Cubic Dy3Fe6Si2 from first principles

The starting structure is that of Tb3Ni6Ga2 (Im-3m), with Tb replaced by Dy, Ni replaced by Fe, and Ga replaced by Si.

VASP relaxed the atoms and the lattice in PBE, with PBE PAW potentials (Si, Fe_pv, Dy_3), a 520 eV cutoff, Gaussian smearing of 0.1 eV and 4×4×4 k-points along the computed cell's own vectors. The spins are collinear and spin–orbit coupling is left out, so no moment has an orbital part. An atom's moment is the part within a sphere round it, so the atoms' moments needn't add up to the cell's. In a test, such moments on V to Ni lay typically 0.2 to 0.4 μB from measured ordered moments. In a test, a search of spin orders like the one below ended with antiparallel spins for three in four known antiferromagnets, and with parallel ones for seven in eight ferromagnets.

Computing times, on virtual CPUs of a shared server
Method | k-points | Work | Runs | Total CPU time
PBE (VASP) | 4×4×4 | 1 cell of 22 atoms, relaxed | 4 | 8.3 h
A total includes any relaxation, mostly from another method's geometry, and further runs for band edges, spin states, other properties or references, whose cells and meshes can differ.

The 4f electrons of Dy are frozen in the core, as in Dy³⁺, so no computed moment includes theirs. By Hund's rules the free ion has 10 μB, from spin and orbit together, and a crystal's field can lower that. The PBE formation energy is against the pure elements, each relaxed by the same method, and has no fitted corrections. In a test on known compounds, such values lay typically 0.05 eV per atom from measured enthalpies, and over 0.18 in one case of ten. It doesn't show whether the crystal is stable against other compounds.

The crystal is cubic, Im-3m (No. 229), with a = 8.810 Å. These and the sites are of the conventional cell, and the computed one has 22 atoms.

Element | Site | Position | Spin moment in PBE, without the 4f electrons of Dy (μB)
Si | 8c | 1/4, 1/4, 1/4 | −0.06
Fe | 24h | 0, 0.3343, 0.3343 | 1.81
Dy | 12e | 0, 0, 0.2790 | −0.23

Property | Method and value
Net spin moment of the 22-atom cell, without the 4f electrons of Dy | PBE gives 19.76 μB
Formation energy | PBE gives −0.339 eV/atom
Volume | PBE gives 15.54 Å³ per atom

In PBE the state given has parallel spins, and no gap or one of under 0.1 eV. Its spins started with sizes of 3 μB on Fe. The crystal was first relaxed from a start with parallel spins, and two other patterns of signs were then tried at that geometry. The first state is the one given. The nearest other had antiparallel spins that cancel, and lay 118 meV per atom of Fe above it. An order that wasn't tried may lie lower. The relaxation kept the symmetry of the atoms and their starting spins. Any distortions of under 0.02 Å were then averaged out.